Relaxed structures: Ba2AgCu

Films of Ba2AgCu with (11-20) faces were cut to different thicknesses. Each has the bulk's composition, and bare surfaces. The in-plane lattice was held at the bulk's, and all atoms relaxed.

Ba2AgCu (R3m), relaxed in PBEsol (our DFT code):
{"group": "R3m", "cell": {"a": 4.562, "c": 24.315}, "sites": [["Ag", "3a", 0, 0, 0.7521], ["Ba", "3a", 0, 0, 0.0004], ["Ba", "3a", 0, 0, 0.1701], ["Cu", "3a", 0, 0, 0.4183]]}

Ba2AgCu (R3m), relaxed in AM05 (SIESTA):
{"group": "R3m", "cell": {"a": 4.53, "c": 24.416}, "sites": [["Ag", "3a", 0, 0, 0.248], ["Ba", "3a", 0, 0, 0.001], ["Ba", "3a", 0, 0, 0.8286], ["Cu", "3a", 0, 0, 0.5814]]}

The (11-20) surface of Ba2AgCu (R3m), 4.6 Å film, relaxed in r2SCAN (our DFT code):
8
Lattice="8.7918 0.0682 0 -2.5055 7.6319 0 0 0 15.2898" pbc="T T F"
Ag 4.593 5.882 6.399
Ba 3.554 2.457 6.564
Ba 7.511 3.832 6.587
Cu 6.358 0.692 6.779
Cu 5.105 4.508 8.511
Ba 2.301 6.273 8.726
Ba 6.259 7.648 8.703
Ag 5.846 2.067 8.891

The (11-20) surface of Ba2AgCu (R3m), 4.6 Å film, relaxed in PBEsol (our DFT code):
8
Lattice="8.5214 0.0257 0 -2.4644 7.5066 0 0 0 15.2898" pbc="T T F"
Ag 4.431 5.738 6.397
Ba 3.422 2.402 6.588
Ba 7.269 3.736 6.606
Cu 6.158 0.655 6.76
Cu 4.926 4.408 8.53
Ba 2.19 6.155 8.701
Ba 6.037 7.489 8.684
Ag 5.663 1.984 8.893

The (11-20) surface of Ba2AgCu (R3m), 4.6 Å film, relaxed in AM05 (SIESTA):
8
Lattice="8.5486 0.054 0 -2.4471 7.454 0 0 0 15.2898" pbc="T T F"
Ag 4.515 5.705 6.345
Cu 6.14 0.673 6.69
Ba 3.388 2.478 6.684
Ba 7.347 3.671 6.684
Cu 4.916 4.4 8.6
Ba 2.165 6.205 8.606
Ba 6.124 7.398 8.606
Ag 5.738 1.978 8.945

The (11-20) surface of Ba2AgCu (R3m), 6.9 Å film, relaxed in r2SCAN (our DFT code):
12
Lattice="8.7918 0.0682 0 -2.5055 7.6319 0 0 0 17.5796" pbc="T T F"
Ba 3.544 2.56 6.52
Ba 7.474 3.844 6.531
Ag 4.66 5.817 6.557
Cu 6.346 0.631 6.652
Ba -0.006 0.036 8.79
Ag 5.874 1.98 8.79
Cu 5.116 4.493 8.79
Ba 2.227 6.314 8.79
Cu 6.346 0.631 10.927
Ba 7.474 3.844 11.048
Ag 4.66 5.817 11.022
Ba 3.544 2.56 11.06

The (11-20) surface of Ba2AgCu (R3m), 6.9 Å film, relaxed in PBEsol (our DFT code):
12
Lattice="8.5214 0.0257 0 -2.4644 7.5066 0 0 0 17.5796" pbc="T T F"
Ba 3.402 2.487 6.563
Ba 7.246 3.751 6.574
Ag 4.485 5.676 6.556
Cu 6.154 0.6 6.656
Ba -0.001 0.026 8.79
Ag 5.687 1.917 8.79
Cu 4.931 4.397 8.79
Ba 2.125 6.195 8.79
Cu 6.154 0.6 10.924
Ba 3.402 2.487 11.017
Ba 7.246 3.751 11.006
Ag 4.485 5.676 11.023

The (11-20) surface of Ba2AgCu (R3m), 6.9 Å film, relaxed in AM05 (SIESTA):
12
Lattice="8.5486 0.054 0 -2.4471 7.454 0 0 0 17.5796" pbc="T T F"
Ag 4.536 5.67 6.532
Cu 6.157 0.622 6.627
Ba 3.369 2.521 6.622
Ba 7.335 3.715 6.626
Ba 0.04 0.006 8.79
Ag 5.722 1.906 8.79
Cu 4.944 4.384 8.79
Ba 2.119 6.177 8.79
Cu 6.157 0.622 10.953
Ba 3.369 2.521 10.957
Ba 7.335 3.715 10.953
Ag 4.536 5.67 11.048

The (11-20) surface of Ba2AgCu (R3m), 9.2 Å film, relaxed in r2SCAN (our DFT code):
16
Lattice="8.7918 0.0682 0 -2.5055 7.6319 0 0 0 19.8694" pbc="T T F"
Ba 3.56 2.548 6.493
Ba 7.474 3.821 6.499
Ag 4.646 5.816 6.52
Cu 6.349 0.665 6.65
Ba 8.771 0.075 8.749
Cu 5.102 4.481 8.732
Ba 2.23 6.356 8.746
Ag 5.901 1.967 8.845
Ag 4.648 5.782 11.025
Cu 6.355 0.665 11.137
Ba 3.483 2.54 11.123
Ba 7.519 3.891 11.12
Cu 5.096 4.481 13.219
Ag 5.899 2 13.349
Ba 2.307 6.364 13.377
Ba 6.221 7.637 13.37

The (11-20) surface of Ba2AgCu (R3m), 9.2 Å film, relaxed in PBEsol (our DFT code):
16
Lattice="8.5214 0.0257 0 -2.4644 7.5066 0 0 0 19.8694" pbc="T T F"
Ag 4.469 5.679 6.536
Ba 3.415 2.471 6.558
Ba 7.25 3.73 6.566
Cu 6.157 0.633 6.672
Cu 4.921 4.382 8.741
Ba 8.516 0.03 8.761
Ba 2.119 6.233 8.759
Ag 5.713 1.901 8.861
Ag 4.48 5.654 11.009
Cu 6.153 0.629 11.128
Ba 3.351 2.479 11.11
Ba 7.284 3.783 11.108
Cu 4.925 4.387 13.198
Ag 5.702 1.925 13.334
Ba 2.183 6.225 13.312
Ba 6.018 7.484 13.303

The (11-20) surface of Ba2AgCu (R3m), 9.2 Å film, relaxed in AM05 (SIESTA):
16
Lattice="8.5486 0.054 0 -2.4471 7.454 0 0 0 19.8694" pbc="T T F"
Ag 4.525 5.677 6.517
Ba 3.382 2.502 6.637
Ba 7.337 3.702 6.645
Cu 6.154 0.653 6.66
Cu 4.943 4.37 8.744
Ba 2.108 6.203 8.767
Ba -2.407 7.45 8.774
Ag 5.741 1.897 8.873
Ag 4.517 5.624 10.997
Cu 6.167 0.643 11.126
Ba 3.331 2.476 11.102
Ba -1.183 3.723 11.096
Cu 4.93 4.38 13.21
Ba 2.158 6.229 13.232
Ba 6.114 7.429 13.224
Ag 5.749 1.95 13.352
